Relaxed structures: Zr3Ge3N8

One point defect at a time was put into Zr3Ge3N8: N vacancy (next to 3 Ge and 1 Zr); Ge vacancy (5-fold site); Li interstitial. The perfect cell has 28 atoms. Its lattice was held, and the atoms relaxed.

Zr3Ge3N8 (Imm2), relaxed in r2SCAN:
{"group": "Imm2", "cell": {"a": 5.959, "b": 6.289, "c": 9.145}, "sites": [["Ge", "2a", 0, 0, 0.4884], ["Ge", "4c", 0.2491, 0, 0.9059], ["N", "4c", 0.2408, 0.5, 0.0891], ["N", "4c", 0.2463, 0, 0.1184], ["N", "4d", 0, 0.204, 0.8833], ["N", "4d", 0, 0.2819, 0.3714], ["Zr", "2b", 0, 0.5, 0.7688], ["Zr", "4d", 0, 0.2602, 0.1283]]}

Zr3Ge3N8 (Imm2), relaxed in PBEsol:
{"group": "Imm2", "cell": {"a": 5.958, "b": 6.262, "c": 9.105}, "sites": [["Ge", "2a", 0, 0, 0.4885], ["Ge", "4c", 0.249, 0, 0.9043], ["N", "4c", 0.2399, 0.5, 0.0907], ["N", "4c", 0.2464, 0, 0.1186], ["N", "4d", 0, 0.2052, 0.883], ["N", "4d", 0, 0.2798, 0.3714], ["Zr", "2b", 0, 0.5, 0.7682], ["Zr", "4d", 0, 0.2597, 0.1287]]}

A neutral N vacancy (next to 3 Ge and 1 Zr) in Zr3Ge3N8 (Imm2), 28-atom cell, relaxed in r2SCAN:
27
Lattice="-5.9594 0 0 0 -6.2893 0 0 0 9.1448" pbc="T T T"
N -4.503 -3.134 0.901
N -1.457 -3.134 0.901
N -4.482 -6.279 1.051
N -1.477 -6.279 1.051
Zr 0 -4.626 1.171
Zr 0 -1.651 1.217
Zr -2.98 -6.281 2.432
N 0 -4.529 3.401
N 0 -1.761 3.421
N -2.98 -1.857 3.49
N -2.98 -4.449 3.584
Ge -4.462 -3.161 3.692
Ge -1.497 -3.161 3.692
Ge 0 -6.271 4.468
N -4.415 -6.252 5.403
N -1.544 -6.252 5.403
N -4.439 -3.142 5.644
N -1.52 -3.142 5.644
Zr -2.98 -1.493 5.691
Zr -2.98 -4.76 5.843
Zr 0 -3.163 6.996
N -2.98 -1.239 7.936
N 0 -5.021 8.047
N 0 -1.336 8.077
Ge -4.518 -0.095 8.256
Ge -1.441 -0.095 8.256
Ge -2.98 -3.16 8.963

A neutral N vacancy (next to 3 Ge and 1 Zr) in Zr3Ge3N8 (Imm2), 28-atom cell, relaxed in PBEsol:
27
Lattice="-5.9584 0 0 0 -6.2621 0 0 0 9.1049" pbc="T T T"
N -4.506 -3.121 0.904
N -1.452 -3.121 0.904
N -4.479 -6.25 1.043
N -1.48 -6.25 1.043
Zr 0 -4.607 1.168
Zr 0 -1.634 1.206
Zr -2.979 -6.251 2.415
N 0 -4.525 3.386
N 0 -1.744 3.405
N -2.979 -1.84 3.47
N -2.979 -4.442 3.577
Ge -4.461 -3.149 3.662
Ge -1.497 -3.149 3.662
Ge 0 -6.247 4.453
N -4.41 -6.22 5.403
N -1.548 -6.22 5.403
N -4.436 -3.128 5.623
N -1.522 -3.128 5.623
Zr -2.979 -1.489 5.667
Zr -2.979 -4.733 5.844
Zr 0 -3.148 6.961
N -2.979 -1.274 7.904
N 0 -4.987 8.013
N 0 -1.335 8.037
Ge -4.513 -0.091 8.197
Ge -1.446 -0.091 8.197
Ge -2.979 -3.139 8.921

A neutral Ge vacancy (5-fold site) in Zr3Ge3N8 (Imm2), 28-atom cell, relaxed in r2SCAN:
27
Lattice="-5.9594 0 0 0 -6.2893 0 0 0 9.1448" pbc="T T T"
N -4.536 -3.145 0.667
N -1.425 -3.145 0.814
N -4.51 0 0.827
Zr -5.92 -4.665 1.109
Zr -5.92 -1.624 1.109
N -1.466 0 1.162
Zr -3.156 0 2.306
N -5.304 -4.852 3.421
N -5.304 -1.437 3.421
N -3.682 -4.668 3.534
N -3.682 -1.621 3.534
Ge -4.702 -3.145 4.032
Ge -5.728 0 4.676
N -1.53 0 4.999
Zr -2.769 -4.718 5.7
Zr -2.769 -1.572 5.7
N -4.347 -3.145 5.805
N -1.436 -3.145 5.783
N -4.398 0 5.928
Zr -5.922 -3.145 7.165
N -2.982 -4.906 7.898
N -2.982 -1.383 7.898
Ge -4.587 0 7.918
N -0.125 -5.018 8.085
N -0.125 -1.271 8.085
Ge -1.607 0 8.374
Ge -2.94 -3.145 8.953

A neutral Ge vacancy (5-fold site) in Zr3Ge3N8 (Imm2), 28-atom cell, relaxed in PBEsol:
27
Lattice="-5.9584 0 0 0 -6.2621 0 0 0 9.1049" pbc="T T T"
N -4.536 -3.131 0.672
N -1.414 -3.131 0.798
N -4.51 0 0.815
Zr -5.92 -4.645 1.11
Zr -5.92 -1.617 1.11
N -1.464 0 1.177
Zr -3.161 0 2.301
N -5.281 -4.842 3.392
N -5.281 -1.42 3.392
N -3.689 -4.659 3.535
N -3.689 -1.603 3.535
Ge -4.726 -3.131 4.034
Ge -5.729 0 4.659
N -1.539 0 4.966
Zr -2.768 -4.697 5.665
N -1.429 -3.131 5.737
Zr -2.768 -1.565 5.665
N -4.344 -3.131 5.805
N -4.385 0 5.899
Zr -5.935 -3.131 7.137
N -2.982 -4.88 7.854
N -2.982 -1.382 7.854
Ge -4.582 0 7.883
N -0.129 -4.993 8.053
N -0.129 -1.269 8.053
Ge -1.609 0 8.338
Ge -2.94 -3.131 8.899

A neutral Li interstitial in Zr3Ge3N8 (Imm2), 28-atom cell, relaxed in r2SCAN:
29
Lattice="-5.9594 0 0 0 -6.2893 0 0 0 9.1448" pbc="T T T"
N -4.484 -3.095 0.702
N -1.475 -3.095 0.702
N -4.48 -6.239 1.082
N -1.48 -6.239 1.082
Zr 0 -4.593 1.144
Zr 0 -1.597 1.144
Li -2.98 -3.095 1.942
Zr -2.98 -6.239 2.454
N 0 -4.455 3.399
N 0 -1.735 3.399
N -2.98 -4.352 3.466
N -2.98 -1.838 3.466
Ge -4.539 -3.095 3.805
Ge -1.42 -3.095 3.805
Ge 0 -6.239 4.441
N -4.409 -6.239 5.356
N -1.55 -6.239 5.356
Zr -2.98 -4.748 5.72
N -4.461 -3.095 5.688
N -1.498 -3.095 5.688
Zr -2.98 -1.442 5.72
Zr 0 -3.095 7.087
N -2.98 -4.92 7.909
N -2.98 -1.27 7.909
N 0 -4.968 8.081
N 0 -1.222 8.081
Ge -4.472 -6.239 8.273
Ge -1.488 -6.239 8.273
Ge -2.98 -3.095 8.757

A neutral Li interstitial in Zr3Ge3N8 (Imm2), 28-atom cell, relaxed in PBEsol:
29
Lattice="-5.9584 0 0 0 -6.2621 0 0 0 9.1049" pbc="T T T"
N -4.492 -3.082 0.69
N -1.466 -3.082 0.69
N -4.476 -6.213 1.083
N -1.483 -6.213 1.083
Zr 0 -4.576 1.141
Zr 0 -1.587 1.141
Li -2.979 -3.082 1.927
Zr -2.979 -6.213 2.443
N 0 -4.448 3.384
N 0 -1.715 3.384
N -2.979 -4.337 3.454
N -2.979 -1.826 3.454
Ge -4.54 -3.082 3.786
Ge -1.419 -3.082 3.786
Ge 0 -6.213 4.423
N -4.405 -6.213 5.343
N -1.554 -6.213 5.343
Zr -2.979 -4.725 5.692
N -4.463 -3.082 5.675
N -1.495 -3.082 5.675
Zr -2.979 -1.438 5.692
Zr 0 -3.081 7.062
N -2.979 -4.888 7.872
N -2.979 -1.275 7.872
N 0 -4.943 8.047
N 0 -1.22 8.047
Ge -4.471 -6.213 8.227
Ge -1.488 -6.213 8.227
Ge -2.979 -3.081 8.708
